Relaxed structures: NaLaTi2O6

Biaxial strain was applied to NaLaTi2O6 in the (010) plane. Positive strain is tensile. Indices refer to the conventional cell of the ordered crystal (Amm2). On the cubic axes of the simpler crystal in which Na and La aren't told apart, (010) is of the type {110}. The atoms and the rest of the lattice relaxed, so that the only stress is the imposed one.

NaLaTi2O6 (Amm2), -2.4% biaxial strain in the (010) plane, relaxed in PBEsol (VASP):
{"group": "Amm2", "cell": {"a": 7.606, "b": 5.548, "c": 5.315}, "sites": [["La", "2b", 0.5, 0, 0.0056], ["Na", "2a", 0, 0, 0.0053], ["O", "2a", 0, 0, 0.5063], ["O", "2b", 0.5, 0, 0.5061], ["O", "8f", 0.2671, 0.2499, 0.2559], ["Ti", "4c", 0.242, 0, 0.5055]]}

NaLaTi2O6 (Amm2), -1.2% biaxial strain in the (010) plane, relaxed in PBEsol (VASP):
{"group": "Amm2", "cell": {"a": 7.699, "b": 5.496, "c": 5.381}, "sites": [["La", "2b", 0.5, 0, 0.0056], ["Na", "2a", 0, 0, 0.0053], ["O", "2a", 0, 0, 0.5061], ["O", "2b", 0.5, 0, 0.5061], ["O", "8f", 0.2675, 0.25, 0.2559], ["Ti", "4c", 0.2416, 0, 0.5055]]}

NaLaTi2O6 (Amm2), +1.2% biaxial strain in the (010) plane, relaxed in PBEsol (VASP):
{"group": "Amm2", "cell": {"a": 7.886, "b": 5.397, "c": 5.511}, "sites": [["La", "2b", 0.5, 0, 0.0037], ["Na", "2a", 0, 0, 0.9999], ["O", "2a", 0, 0, 0.5074], ["O", "2b", 0.5, 0, 0.5083], ["O", "8f", 0.2683, 0.2495, 0.7577], ["Ti", "4c", 0.2406, 0, 0.5038]]}

NaLaTi2O6 (Amm2), +2.4% biaxial strain in the (010) plane, relaxed in PBEsol (VASP):
{"group": "Amm2", "cell": {"a": 7.98, "b": 5.361, "c": 5.577}, "sites": [["La", "2b", 0.5, 0, 0.9925], ["Na", "2a", 0, 0, 0.9748], ["O", "2a", 0, 0, 0.5127], ["O", "2b", 0.5, 0, 0.5193], ["O", "8f", 0.2682, 0.2476, 0.7657], ["Ti", "4c", 0.2398, 0, 0.4979]]}

NaLaTi2O6 (Amm2), +2.4% biaxial strain in the (010) plane, other dimensions held, relaxed in PBEsol (VASP):
{"group": "Amm2", "cell": {"a": 7.98, "b": 5.446, "c": 5.577}, "sites": [["La", "2b", 0.5, 0, 0.9891], ["Na", "2a", 0, 0, 0.9716], ["O", "2a", 0, 0, 0.5132], ["O", "2b", 0.5, 0, 0.5226], ["O", "8f", 0.2686, 0.2479, 0.7677], ["Ti", "4c", 0.2405, 0, 0.4953]]}
